Crystal record: Mn4Fe2PtNi3 (P4mm)

The starting structure is that of NiMn (P4/mmm), with 2/5 of the Ni replaced by Fe and 1/5 of the Mn replaced by Pt in one ordered arrangement.

We optimised the atoms and lattice with plane-wave PBEsol, keeping the symmetry. We then ran the hybrid HISS on the result.

Computing times, on virtual CPUs of a shared AMD EPYC server
Method | k-points | One run
PBEsol | 11×11×2 | 76 s on 2 CPUs
r2SCAN | 11×11×2 | 1.8 min on 1 CPU
HISS | 10×10×2 | 1.7 min on 8 CPUs
PBEsol+DMFT (w2dynamics) | 12×12×2 | not given
One run is the wall time to compute the 10-atom cell from scratch, at fixed geometry with those k-points, plus any analysis of its bands, orbitals and charges, which differs between methods. DMFT's k-points and times are for primitive cells, which can have fewer atoms, and one run covers its bands and all the iterations of its loop.

The formation energy's elemental references include antiferromagnetic fcc Mn. HISS tends to make a metal's bands too wide and its moments too large, so a GGA is often nearer to measurement. HISS is a doubly range-separated hybrid on PBE, with exact exchange only at middle range. Bulk Mn4Fe2PtNi3 was computed with parallel spins. At its relaxed geometry under PBEsol, one antiparallel start ends within 15 meV per magnetic atom, so the true order is left open. A review of the runs doubts the spin moment per atom from HISS, as the run may have ended in a false, metastable or unconverged electronic or spin state.

Formation energy (eV/atom): PBEsol gives 0.050
Spin moment per atom (μB): PBEsol gives 1.38, HISS gives 2.11
Volume per atom (Å³): PBEsol gives 11.40
Bulk modulus (GPa): PBEsol gives 211

It has no band gap in PBEsol, and the states at the Fermi level are mainly Mn d and Ni d. It has none in HISS either. The hybrid HSE06 in a DFT program has no result, as its electronic state failed the program's own checks. Dynamical mean-field theory (PBEsol+DMFT in w2dynamics; U = 6.6 eV and J = 0.82 eV on Fe d; U = 6 eV and J = 0.76 eV on Mn d; U = 8.5 eV and J = 0.93 eV on Ni d) describes the paramagnet at 600 K. Such results depend on U and J. The paramagnet is a bad metal, in which d electrons of Mn scatter too strongly to form quasiparticles, so it has no mass enhancement. It has unscreened d moments of up to 3.4 μB.

At 0 K, PBEsol finds no imaginary vibration at the zone centre, though the machine-learned potential PET-OMat-S finds it unstable, with imaginary vibration in a supercell of 40 atoms (down to 51i cm⁻¹). In PBEsol it is unstable against its elements.

{"space_group": "P4mm (No. 99)", "abc_angstrom": [2.846, 2.846, 14.072], "angles": [90, 90, 90], "sites": [["Mn", "1a", 0, 0, 0.0056], ["Mn", "1a", 0, 0, 0.2083], ["Mn", "1a", 0, 0, 0.3992], ["Mn", "1a", 0, 0, 0.5902], ["Fe", "1b", 0.5, 0.5, 0.303], ["Fe", "1b", 0.5, 0.5, 0.4957], ["Ni", "1b", 0.5, 0.5, 0.1069], ["Ni", "1b", 0.5, 0.5, 0.6804], ["Ni", "1b", 0.5, 0.5, 0.9142], ["Pt", "1a", 0, 0, 0.7965]]}